Orthorhombic Nb3Ta3Al2 from first principles

This crystal was derived from Nb3Mo3Al2 (Pmm2; itself made from Mo3Al by substitution) by replacing Mo by Ta.

How was it computed?
The geometry is from r2SCAN (VASP, 450 eV cutoff) under symmetry constraints. Values from PBEsol (GPAW) and the machine-learned potential PET-MAD-S 1.6 follow a separate relaxation.

Computing times, on virtual CPUs of a shared server
Method | k-points | One run
r2SCAN (VASP) | 7×7×7 | not given
r2SCAN (GPAW) | 7×7×7 | 4.4 min on 8 CPUs
PBEsol (GPAW) | 7×7×7 | 2 min on 4 CPUs
rSCAN (VASP) | 7×7×7 | not given
PET-MAD-S 1.6 | n/a | under 1 s on 1 CPU
One run is the wall time to compute the 8-atom cell from scratch, at fixed geometry with those k-points, plus any analysis of its bands, orbitals and charges, which differs between methods.

The density of states is a broadened average over interpolated bands, and can be 20% or more from the value at the Fermi level itself.

Where are the atoms?
Orthorhombic, Pmm2 (No. 25), with a = 5.105 Å, b = 5.262 Å, c = 5.184 Å
Al 1a (0, 0, 0.001), 1d (1/2, 1/2, 0.498)
Nb 1c (1/2, 0, 0.256), 2f (0.244, 1/2, 0.998)
Ta 1c (1/2, 0, 0.744), 2g (0, 0.247, 0.502)

What does the calculation predict?
Property | Method and value
Formation energy (eV/atom) | r2SCAN gives −0.192, PBEsol gives −0.148, PET-MAD-S 1.6 gives −0.214
Volume per atom (Å³) | r2SCAN gives 17.40, PBEsol gives 17.06, PET-MAD-S 1.6 gives 17.46
Bulk modulus (GPa) | PET-MAD-S 1.6 gives 149
Density of states at E_F (states/eV per atom) | r2SCAN gives 1.29, PBEsol gives 1.37

It has no band gap in r2SCAN, and the states at the Fermi level are mainly Nb d and Ta d.

What is known of its stability?
At 0 K, PET-MAD-S 1.6 finds no imaginary vibration in a supercell of 64 atoms.